Relaxed structures: Se

In strained Se, one Se atom in 27 was replaced by P, Cl or Sb. All runs used one cell of 27 atoms, in which the atoms and the lattice normal to the strained plane relaxed.

P substituting for Se in Se (P3121), under -0.8% of biaxial strain in the (0001) plane, 1 in 27, relaxed in PBE (VASP):
27
Lattice="0.0729 -6.9369 -5.163 6.1174 3.5319 -5.3306 5.9711 -3.5316 5.163" pbc="T T T"
P 5.648 -2.522 -8.754
Se 5.609 -4.193 -7.134
Se 7.105 -3.397 -5.286
Se 5.091 0.057 -5.25
Se 3.094 -3.438 -5.215
Se 9.368 -6.828 -5.109
Se 0.997 -6.856 -5.043
Se 9.602 -2.559 -3.591
Se 7.659 0.805 -3.591
Se 3.619 -6.113 -3.506
Se 7.693 -6.099 -3.511
Se 1.533 -2.676 -3.504
Se 5.621 -2.598 -3.531
Se 3.582 0.845 -3.509
Se 1.327 -4.492 -1.906
Se 9.556 -4.304 -1.857
Se 3.547 -7.814 -1.764
Se 7.572 -7.832 -1.799
Se 5.561 -4.346 -1.807
Se 3.564 -0.896 -1.79
Se 7.684 -0.838 -1.833
Se 5.062 -0.03 -0.061
Se 5.018 -6.923 0.005
Se 2.952 -3.57 -0.019
Se 7.052 -3.485 -0.044
Se 5.508 -2.663 1.679
Se 5.458 -4.347 3.434

Cl substituting for Se in Se (P3121), under -0.8% of biaxial strain in the (0001) plane, 1 in 27, spin-polarized, relaxed in PBE (VASP):
27
Lattice="0.0071 -6.9749 -5.3565 6.051 3.4936 -5.3722 6.0369 -3.4936 5.3565" pbc="T T T"
Cl 5.745 -2.945 -8.941
Se 5.519 -4.553 -6.863
Se 9.014 -6.944 -5.377
Se 2.996 -3.5 -5.36
Se 4.975 0.011 -5.396
Se 4.992 -6.858 -5.338
Se 6.953 -3.547 -5.282
Se 7.55 -6.12 -3.587
Se 1.534 -2.614 -3.567
Se 9.576 -2.617 -3.585
Se 3.536 0.922 -3.615
Se 7.56 0.875 -3.585
Se 3.487 -6.085 -3.539
Se 5.511 -2.64 -3.497
Se 3.557 -7.787 -1.758
Se 7.587 -7.829 -1.795
Se 5.543 -4.359 -1.758
Se 1.517 -4.294 -1.777
Se 9.576 -4.308 -1.814
Se 3.452 -0.768 -1.817
Se 7.566 -0.804 -1.798
Se 1.193 -0.071 -0.291
Se 4.989 -6.956 0.016
Se 2.96 -3.463 0
Se 7.049 -3.489 -0.04
Se 5.577 -2.602 1.699
Se 5.641 -4.304 3.484

Sb substituting for Se in Se (P3121), under -0.8% of biaxial strain in the (0001) plane, 1 in 27, relaxed in PBE (VASP):
27
Lattice="0.058 -6.9455 -5.2738 6.1024 3.5232 -5.4061 5.9859 -3.523 5.2738" pbc="T T T"
Sb 5.546 -2.403 -8.907
Se 5.584 -4.349 -7.077
Se 5.082 0.064 -5.358
Se 3.081 -3.477 -5.323
Se 7.061 -3.428 -5.345
Se 9.269 -6.84 -5.177
Se 3.612 -6.171 -3.586
Se 1.546 -2.652 -3.605
Se 5.59 -2.617 -3.576
Se 9.542 -2.479 -3.634
Se 7.652 0.795 -3.634
Se 7.645 -6.11 -3.53
Se 3.616 0.81 -3.548
Se 1.367 -4.424 -1.958
Se 9.527 -4.236 -1.851
Se 7.637 -0.875 -1.93
Se 7.592 -7.851 -1.811
Se 3.526 -7.814 -1.777
Se 5.555 -4.335 -1.816
Se 3.617 -0.938 -1.817
Se 1.052 0.013 -0.057
Se 4.968 -6.867 -0.01
Se 7.04 -3.477 -0.045
Se 5.067 -0.1 -0.044
Se 3.003 -3.551 0.069
Se 5.535 -2.649 1.716
Se 5.502 -4.328 3.484
